Hf6PdRhCo2Cu2Al6 (P-6)

This crystal was derived from Hf3RhCoCuAl3 (P-6) by replacing 50% of the Rh by Pd in an ordered pattern.

VASP relaxed the cell in r2SCAN, with PBE PAW potentials (Al, Co, Cu, Rh_pv, Pd, Hf_pv), a 500 eV cutoff, Gaussian smearing of 0.1 eV. A copy was also relaxed with PBEsol (VASP) and the machine-learned potential MACE-MPA-0.

Computing times, on virtual CPUs of a shared Intel Xeon server
Method | k-points | One run
r2SCAN (VASP) | 5×5×5 | not given
r2SCAN (GPAW) | 5×5×5 | 7.4 min on 8 CPUs
PBEsol (VASP) | 5×5×5 | not given
v2-sregTM (VASP) | 5×5×5 | not given
MACE-MPA-0 | n/a | under 1 s on 1 CPU
One run is the wall time to compute the 18-atom cell from scratch, at fixed geometry with those k-points, plus any analysis of its bands, orbitals and charges, which differs between methods.

The properties listed below are for a state with no moment on Co. The density of states is a broadened average over interpolated bands, and can be 20% or more from the value at the Fermi level itself. A review of the runs doubts the density of states, as the average over energy may be far from the value at the Fermi level itself, and can even change the other way.

The crystal is hexagonal (P-6). Its primitive cell in extended XYZ format, in Å:
18
Lattice="0 0 -6.6849 3.529 -6.1124 0 -3.529 -6.1124 0" pbc="T T T"
Al -1.804 -4.066 -5.014
Al -1.815 -4.044 -1.671
Al 0.91 -2.517 -5.014
Al 0.934 -2.518 -1.671
Al 0.894 -5.642 -5.014
Al 0.881 -5.662 -1.671
Co 0 0 -5.014
Co 0 0 -1.671
Cu 0 -4.075 -0.005
Cu 0 -4.075 -3.337
Pd 0 -8.15 -5.014
Rh 0 -8.15 -1.671
Hf -0.668 -10.301 -0.02
Hf -0.668 -10.301 -3.322
Hf -1.529 -6.496 -0.02
Hf -1.529 -6.496 -3.322
Hf 2.197 -7.653 -0.02
Hf 2.197 -7.653 -3.322

At 0 K, MACE-MPA-0 finds it unstable, with imaginary vibration at the zone centre (down to 45i cm⁻¹).

Method | Formation energy (eV/atom) | Volume per atom (Å³) | Bulk modulus (GPa) | Density of states within 0.4 eV of E_F (states/eV per atom)
r2SCAN | −0.626 | 16.02 | n/a | 0.36
PBEsol | −0.619 | 15.84 | n/a | 0.41
MACE-MPA-0 | −0.607 | 16.31 | 146 | n/a

It has no band gap in r2SCAN.